Computed properties of Ca2Mg6Y (P6/mmm)

The starting structure is a calculated one from the Alexandria database (agm005601020).

Method
Our DFT code relaxed the cell in r2SCAN, with our DFT code's soft PAW datasets, plane waves to 500 eV, Gaussian smearing of 0.1 eV. That geometry also served for the hybrid HSE06 (our DFT code). A copy was also relaxed with PBEsol (our DFT code) and the machine-learned potential PET-OMat-S.

Computing times, on virtual CPUs of a shared Intel Xeon server
Method | k-points | One run
r2SCAN (our DFT code) | 4×4×10 | 79 s on 1 CPU
r2SCAN (VASP) | 4×4×10 | not given
PBEsol (our DFT code) | 4×4×10 | 34 s on 1 CPU
r2SCAN+SOC (our DFT code) | 4×4×10 | 78 s on 2 CPUs
HSE06 (our DFT code) | 4×4×10 | 78 s on 6 CPUs
HSEsol (our DFT code) | 4×4×10 | 74 s on 6 CPUs
PET-OMat-S | n/a | under 1 s on 1 CPU
One run is the wall time to compute the 9-atom cell from scratch, at fixed geometry with those k-points, plus any analysis of its bands, orbitals and charges, which differs between methods.

HSE06 tends to make a metal's bands too wide and its moments too large, so a GGA is often nearer to measurement. The density of states is a broadened average over interpolated bands, and can be 20% or more from the value at the Fermi level itself.

Structure
The crystal is hexagonal, P6/mmm (No. 191), with a = 9.142 Å, c = 3.481 Å. Its sites are Mg 6k (0, 0.3293, 1/2); Ca 2c (1/3, 2/3, 0); Y 1a (0, 0, 0).

Properties
Formation energy (eV/atom): r2SCAN gives −0.049, PBEsol gives −0.052, PET-OMat-S gives −0.056
Volume per atom (Å³): r2SCAN gives 27.99, PBEsol gives 27.13, PET-OMat-S gives 27.76
Bulk modulus (GPa): PBEsol gives 31, PET-OMat-S gives 30
Density of states at E_F (states/eV per atom): r2SCAN gives 0.75, HSE06 gives 0.63, PBEsol gives 0.84
Shear modulus (GPa): PBEsol gives 17, PET-OMat-S gives 17
Debye temperature from elasticity (K): PBEsol gives 314, PET-OMat-S gives 316
Highest phonon at Γ (cm⁻¹): PBEsol gives 241, PET-OMat-S gives 231

It has no band gap in r2SCAN. It has none in HSE06 or HSEsol either. With 6×6×13 k-points in place of 4×4×10, r2SCAN gives a density of states at E_F of 0.81 states/eV per atom.

Stability
At 0 K, PBEsol finds no imaginary vibration at the zone centre.